Computed properties of TiNbW2O6 (R3)

TiNbW2O6 was modelled from TiVMo2O6 (R3) by replacing V by Nb, then replacing Mo by W.

Method
The geometry is from r2SCAN (our DFT code, 500 eV cutoff) under symmetry constraints. Single-point runs followed with RPA@r2SCAN (VASP). Values from the hybrid HSE06 (our DFT code) follow a separate relaxation.

Computing times, on virtual CPUs of a shared AMD EPYC server
Method | k-points | One run
r2SCAN (our DFT code) | 7×7×7 | 82 s on 1 CPU
HSE06 (our DFT code) | 7×7×7 | 83 s on 6 CPUs
RPA@r2SCAN (VASP) | n/a | not given
PBEsol+DMFT (w2dynamics) | 8×8×8 | not given
One run is the wall time to compute the 10-atom cell from scratch, at fixed geometry with those k-points, plus any analysis of its bands, orbitals and charges, which differs between methods. The RPA's time for a cell covers about twenty starts of its program, on the primitive cell and several k-meshes, which count as one run. DMFT's k-points and times are for primitive cells, which can have fewer atoms, and one run covers its bands and all the iterations of its loop.

The RPA's numerical error is about 5 meV per atom in a crystal with a clear gap and 15 in one without (40 in a magnetic metal), or at times three times that, so it doesn't resolve smaller differences. HSE06 tends to make a metal's bands too wide and its moments too large, so a GGA is often nearer to measurement. The density of states is a broadened average over interpolated bands, and can be 20% or more from the value at the Fermi level itself.

Structure
data_TiNbW2O6
_symmetry_space_group_name_H-M 'R3'
_symmetry_Int_Tables_number 146
_cell_length_a 4.801
_cell_length_b 4.801
_cell_length_c 16.244
_cell_angle_alpha 90
_cell_angle_beta 90
_cell_angle_gamma 120
loop_
_atom_site_label
_atom_site_fract_x
_atom_site_fract_y
_atom_site_fract_z
O1 0.3417 0.0021 0.0628
O2 0.338 0.323 0.2362
Ti1 0 0 0.9888
Nb1 0 0 0.4876
W1 0 0 0.314
W2 0 0 0.8133

Stability
At 0 K, r2SCAN finds it unstable, with imaginary vibration at the zone centre (down to 167i cm⁻¹).

Properties
Property | r2SCAN | HSE06 | RPA@r2SCAN
Formation energy (eV/atom) | −2.110 | −1.899 | −2.042
Volume per atom (Å³) | 10.81 | 10.67 | n/a
Density of states within 0.4 eV of E_F (states/eV per atom) | 0.58 | 0.44 | n/a

It has no band gap in r2SCAN, and the states at the Fermi level are mainly W d and Ti d. It has none in HSE06 either. The machine-learned potential PET-OMat-S has no result, as it relaxes the crystal to another structure. Dynamical mean-field theory (PBEsol+DMFT in w2dynamics; U = 3.1 eV and J = 0.48 eV on Nb d; U = 4.6 eV and J = 0.57 eV on Ti d; a static U of 8 eV on O p) describes the paramagnet at 600 K. Such results depend on U and J, and some true Mott insulators stay metals. The paramagnet is a Fermi liquid. It has a mass enhancement of 1.1 and no large unscreened d moment.